TaCrW (P-4m2)

This crystal was derived from TaCr2 (Fd-3m) by making a 2 + 2 superlattice of Cr and W (001) planes.

Method
VASP relaxed the cell in r2SCAN, with PBE PAW potentials (Cr, Ta_pv, W_sv), a 450 eV cutoff, Gaussian smearing of 0.1 eV. That geometry also served for AM05 (VASP). A copy was also relaxed with PBEsol (GPAW) and the machine-learned potential MACE-MPA-0.

Computing times, on virtual CPUs of a shared Intel Xeon server
Method | k-points | One run
r2SCAN (VASP) | 7×7×5 | not given
PBEsol (GPAW) | 7×7×5 | 2.4 min on 6 CPUs
AM05 (VASP) | 7×7×5 | not given
MS2 (VASP) | 7×7×5 | not given
MS-PBEl (VASP) | 7×7×5 | not given
MACE-MPA-0 | n/a | under 1 s on 1 CPU
One run is the wall time to compute the 12-atom cell from scratch, at fixed geometry with those k-points, plus any analysis of its bands, orbitals and charges, which differs between methods.

The properties listed below are for a state with no moment on Cr. The density of states is a broadened average over interpolated bands, and can be 20% or more from the value at the Fermi level itself.

Properties
Property | Method and value
Formation energy (eV/atom) | r2SCAN gives 0.100, MACE-MPA-0 gives −0.026
Volume per atom (Å³) | r2SCAN gives 15.52, PBEsol gives 15.30, MACE-MPA-0 gives 15.70
Bulk modulus (GPa) | MACE-MPA-0 gives 273
Density of states within 0.4 eV of E_F (states/eV per atom) | r2SCAN gives 0.84, PBEsol gives 0.95, AM05 gives 0.96

It has no band gap in r2SCAN, and the states at the Fermi level are mainly Cr d and Ta d.

Stability
At 0 K, MACE-MPA-0 finds no imaginary vibration in a supercell of 48 atoms. In r2SCAN it is unstable against its elements.

Structure
The crystal is tetragonal (P-4m2). Its primitive cell in extended XYZ format, in Å:
12
Lattice="5.115 0 0 0 5.115 0 0 0 7.1169" pbc="T T T"
W 3.856 0 0.802
W 2.557 3.817 2.756
W 1.259 0 0.802
W 2.557 1.298 2.756
Cr 1.235 2.557 4.545
Cr 0 1.323 6.13
Cr 3.88 2.557 4.545
Cr 0 3.792 6.13
Ta 0 2.557 1.779
Ta 2.557 0 5.338
Ta 2.557 2.557 7.065
Ta 0 0 3.61